Computed properties of PdPtAu12 (P-1)

This crystal was built from PtAu6 (C2/m) by replacing 50% of the Pt by Pd in an ordered pattern.

VASP relaxed the cell in r2SCAN, with PBE PAW potentials (Pd, Pt, Au), a 450 eV cutoff, Gaussian smearing of 0.1 eV. A copy was also relaxed with PBEsol (VASP) and the machine-learned potential MACE-MPA-0.

Computing times, on virtual CPUs of a shared AMD EPYC server
Method | k-points | One run
r2SCAN (VASP) | 7×5×5 | not given
r2SCAN (GPAW) | 7×5×5 | 22 min on 8 CPUs
PBEsol (VASP) | 7×5×5 | not given
mBEEF (VASP) | 7×5×5 | not given
MACE-MPA-0 | n/a | under 1 s on 1 CPU
One run is the wall time to compute the 14-atom cell from scratch, at fixed geometry with those k-points, plus any analysis of its bands, orbitals and charges, which differs between methods.

The density of states is a broadened average over interpolated bands, and can be 20% or more from the value at the Fermi level itself. The k-mesh alone can make changes of about 3% in the density of states, so its trend here is hardly resolved.

The crystal is triclinic (P-1). Its primitive cell in extended XYZ format, in Å:
14
Lattice="-4.5808 -2.0665 0.0048 -3.6328 2.0623 -6.4113 4.5556 -6.1433 0.0221" pbc="T T T"
Pd 0 0 0
Pt -0.013 -4.105 0.013
Au -2.746 -6.157 -3.666
Au -2.75 -2.044 -3.659
Au -0.912 0.009 -2.718
Au -0.908 -4.103 -2.726
Au 2.731 -4.09 -0.889
Au -1.842 -2.061 -0.906
Au -6.389 -2.057 -5.495
Au -1.816 -4.087 -5.478
Au -4.544 0.003 -4.609
Au -4.55 -4.102 -4.581
Au 0.886 -6.151 -1.776
Au 0.892 -2.045 -1.803

Property | Method and value
Formation energy (eV/atom) | r2SCAN gives −0.025, PBEsol gives −0.020, MACE-MPA-0 gives −0.014
Volume per atom (Å³) | r2SCAN gives 17.18, PBEsol gives 16.63, MACE-MPA-0 gives 17.64
Bulk modulus (GPa) | MACE-MPA-0 gives 144
Density of states within 0.4 eV of E_F (states/eV per atom) | r2SCAN gives 0.29, PBEsol gives 0.31

It has no band gap in r2SCAN.

At 0 K, MACE-MPA-0 finds no imaginary vibration in a supercell of 28 atoms.